Relaxed structures: LaAlO3

Biaxial strain was applied to LaAlO3 in the (001) plane. Positive strain is tensile. Indices refer to the conventional cell of the ordered crystal (Pm-3m). The atoms and the rest of the lattice relaxed, so that the only stress is the imposed one.

LaAlO3 (Pm-3m), +0.8% biaxial strain in the (001) plane, relaxed in PBEsol (VASP):
{"group": "P4/mmm", "cell": {"a": 3.801, "c": 3.75}, "sites": [["Al", "1a", 0, 0, 0], ["La", "1d", 0.5, 0.5, 0.5], ["O", "1b", 0, 0, 0.5], ["O", "2f", 0, 0.5, 0]]}

LaAlO3 (Pm-3m), +1.6% biaxial strain in the (001) plane, relaxed in PBEsol (VASP):
{"group": "P4/mmm", "cell": {"a": 3.831, "c": 3.729}, "sites": [["Al", "1a", 0, 0, 0], ["La", "1d", 0.5, 0.5, 0.5], ["O", "1b", 0, 0, 0.5], ["O", "2f", 0, 0.5, 0]]}

LaAlO3 (Pm-3m), +2.4% biaxial strain in the (001) plane, relaxed in PBEsol (VASP):
{"group": "P4/mmm", "cell": {"a": 3.862, "c": 3.709}, "sites": [["Al", "1a", 0, 0, 0], ["La", "1d", 0.5, 0.5, 0.5], ["O", "1b", 0, 0, 0.5], ["O", "2f", 0, 0.5, 0]]}

LaAlO3 (Pm-3m), +2.4% biaxial strain in the (001) plane, other dimensions held, relaxed in PBEsol (VASP):
{"group": "P4/mmm", "cell": {"a": 3.862, "c": 3.771}, "sites": [["Al", "1a", 0, 0, 0], ["La", "1d", 0.5, 0.5, 0.5], ["O", "1b", 0, 0, 0.5], ["O", "2f", 0, 0.5, 0]]}
